Relaxed structures: Sn2HfGeN4

In Sn2HfGeN4, every Sn atom was replaced by Mn or Pb. Each began in the structure of Sn2HfGeN4, and the atoms and the lattice relaxed within its symmetry.

Sn2HfGeN4 (Cm), relaxed in OFR2 (VASP):
{"group": "Cm", "cell": {"a": 9.404, "b": 5.819, "c": 5.279, "beta": 122.64}, "sites": [["Ge", "2a", 0.1171, 0, 0.1113], ["Hf", "2a", 0.3846, 0.5, 0.3821], ["N", "2a", 0.1219, 0, 0.4636], ["N", "2a", 0.3932, 0.5, 0.7739], ["N", "4b", 0.2443, 0.2389, 0.0803], ["Sn", "2a", 0.1333, 0.5, 0.7038], ["Sn", "2a", 0.3614, 0, 0.9047]]}

Sn2HfGeN4 (Cm), relaxed in CAM-B3LYP (our DFT code):
{"group": "Cm", "cell": {"a": 9.486, "b": 5.879, "c": 5.288, "beta": 122.08}, "sites": [["Ge", "2a", 0.1175, 0, 0.1104], ["Hf", "2a", 0.3844, 0.5, 0.3812], ["N", "2a", 0.118, 0, 0.4556], ["N", "2a", 0.3993, 0.5, 0.7778], ["N", "4b", 0.2429, 0.2383, 0.0816], ["Sn", "2a", 0.1426, 0.5, 0.715], ["Sn", "2a", 0.3525, 0, 0.8968]]}

Mn2HfGeN4 (Cm), spin-polarized, not the ground state, unstable to distortion according to a learned potential, relaxed in PBEsol (our DFT code):
{"group": "Cm", "cell": {"a": 9.249, "b": 5.63, "c": 5.385, "beta": 124.27}, "sites": [["Ge", "2a", 0.1168, 0, 0.1104], ["Hf", "2a", 0.386, 0.5, 0.387], ["Mn", "2a", 0.1704, 0.5, 0.7474], ["Mn", "2a", 0.3282, 0, 0.8846], ["N", "2a", 0.1272, 0, 0.46], ["N", "2a", 0.3893, 0.5, 0.7673], ["N", "4b", 0.241, 0.2427, 0.0717]]}

Mn2HfGeN4 (Cm), spin-polarized, not the ground state, unstable to distortion according to a learned potential, relaxed in HSE06 (our DFT code):
{"group": "Cm", "cell": {"a": 9.408, "b": 5.726, "c": 5.451, "beta": 124.07}, "sites": [["Ge", "2a", 0.1185, 0, 0.1103], ["Hf", "2a", 0.3841, 0.5, 0.3821], ["Mn", "2a", 0.1793, 0.5, 0.7526], ["Mn", "2a", 0.3187, 0, 0.8773], ["N", "2a", 0.1197, 0, 0.4467], ["N", "2a", 0.398, 0.5, 0.7672], ["N", "4b", 0.2409, 0.2419, 0.0819]]}

Pb2HfGeN4 (Cm), relaxed in r2SCAN (our DFT code):
{"group": "Cm", "cell": {"a": 9.671, "b": 5.952, "c": 5.399, "beta": 122.82}, "sites": [["Ge", "2a", 0.1193, 0, 0.1132], ["Hf", "2a", 0.3818, 0.5, 0.3777], ["N", "2a", 0.1104, 0, 0.4442], ["N", "2a", 0.4051, 0.5, 0.7743], ["N", "4b", 0.2428, 0.2389, 0.1002], ["Pb", "2a", 0.1376, 0.5, 0.6915], ["Pb", "2a", 0.3602, 0, 0.8987]]}

Pb2HfGeN4 (Cm), relaxed in PBEsol (our DFT code):
{"group": "Cm", "cell": {"a": 9.629, "b": 5.917, "c": 5.393, "beta": 123.06}, "sites": [["Ge", "2a", 0.1191, 0, 0.1134], ["Hf", "2a", 0.3822, 0.5, 0.3785], ["N", "2a", 0.112, 0, 0.4474], ["N", "2a", 0.4026, 0.5, 0.7727], ["N", "4b", 0.2433, 0.2392, 0.0992], ["Pb", "2a", 0.1345, 0.5, 0.6881], ["Pb", "2a", 0.363, 0, 0.9015]]}

Pb2HfGeN4 (Cm), relaxed in OFR2 (VASP):
{"group": "Cm", "cell": {"a": 9.639, "b": 5.922, "c": 5.391, "beta": 122.95}, "sites": [["Ge", "2a", 0.119, 0, 0.1134], ["Hf", "2a", 0.3821, 0.5, 0.3782], ["N", "2a", 0.1118, 0, 0.448], ["N", "2a", 0.4025, 0.5, 0.7724], ["N", "4b", 0.2436, 0.2394, 0.0991], ["Pb", "2a", 0.1347, 0.5, 0.6887], ["Pb", "2a", 0.3628, 0, 0.9011]]}

Pb2HfGeN4 (Cm), relaxed in CAM-B3LYP (our DFT code):
{"group": "Cm", "cell": {"a": 9.695, "b": 5.977, "c": 5.402, "beta": 122.56}, "sites": [["Ge", "2a", 0.1192, 0, 0.1124], ["Hf", "2a", 0.3819, 0.5, 0.3776], ["N", "2a", 0.1089, 0, 0.4409], ["N", "2a", 0.4071, 0.5, 0.7752], ["N", "4b", 0.2425, 0.2387, 0.0995], ["Pb", "2a", 0.1423, 0.5, 0.6998], ["Pb", "2a", 0.3555, 0, 0.8951]]}

Pb2HfGeN4 (Cm), relaxed in HSE06 (our DFT code):
{"group": "Cm", "cell": {"a": 9.659, "b": 5.943, "c": 5.39, "beta": 122.72}, "sites": [["Ge", "2a", 0.1191, 0, 0.1126], ["Hf", "2a", 0.3822, 0.5, 0.378], ["N", "2a", 0.1109, 0, 0.4444], ["N", "2a", 0.4049, 0.5, 0.775], ["N", "4b", 0.2426, 0.239, 0.0986], ["Pb", "2a", 0.1385, 0.5, 0.6945], ["Pb", "2a", 0.3591, 0, 0.8983]]}

Pb2HfGeN4 (Cm), held on the lattice of Sn2HfGeN4, relaxed in r2SCAN (our DFT code):
{"group": "Cm", "cell": {"a": 9.431, "b": 5.85, "c": 5.281, "beta": 122.34}, "sites": [["Ge", "2a", 0.1191, 0, 0.1138], ["Hf", "2a", 0.3817, 0.5, 0.3783], ["N", "2a", 0.1159, 0, 0.4548], ["N", "2a", 0.4014, 0.5, 0.7776], ["N", "4b", 0.2417, 0.2398, 0.0949], ["Pb", "2a", 0.1308, 0.5, 0.6817], ["Pb", "2a", 0.3677, 0, 0.904]]}

Pb2HfGeN4 (Cm), held on the lattice of Sn2HfGeN4, relaxed in PBEsol (our DFT code):
{"group": "Cm", "cell": {"a": 9.403, "b": 5.811, "c": 5.284, "beta": 122.79}, "sites": [["Ge", "2a", 0.1188, 0, 0.1142], ["Hf", "2a", 0.3823, 0.5, 0.3796], ["N", "2a", 0.1177, 0, 0.4577], ["N", "2a", 0.3986, 0.5, 0.7756], ["N", "4b", 0.2421, 0.2401, 0.0936], ["Pb", "2a", 0.1275, 0.5, 0.6777], ["Pb", "2a", 0.3709, 0, 0.908]]}

Pb2HfGeN4 (Cm), held on the lattice of Sn2HfGeN4, relaxed in HSE06 (our DFT code):
{"group": "Cm", "cell": {"a": 9.425, "b": 5.833, "c": 5.279, "beta": 122.38}, "sites": [["Ge", "2a", 0.1189, 0, 0.1134], ["Hf", "2a", 0.3821, 0.5, 0.3787], ["N", "2a", 0.1165, 0, 0.4548], ["N", "2a", 0.4009, 0.5, 0.7778], ["N", "4b", 0.2415, 0.2398, 0.0932], ["Pb", "2a", 0.1318, 0.5, 0.6845], ["Pb", "2a", 0.3669, 0, 0.9043]]}
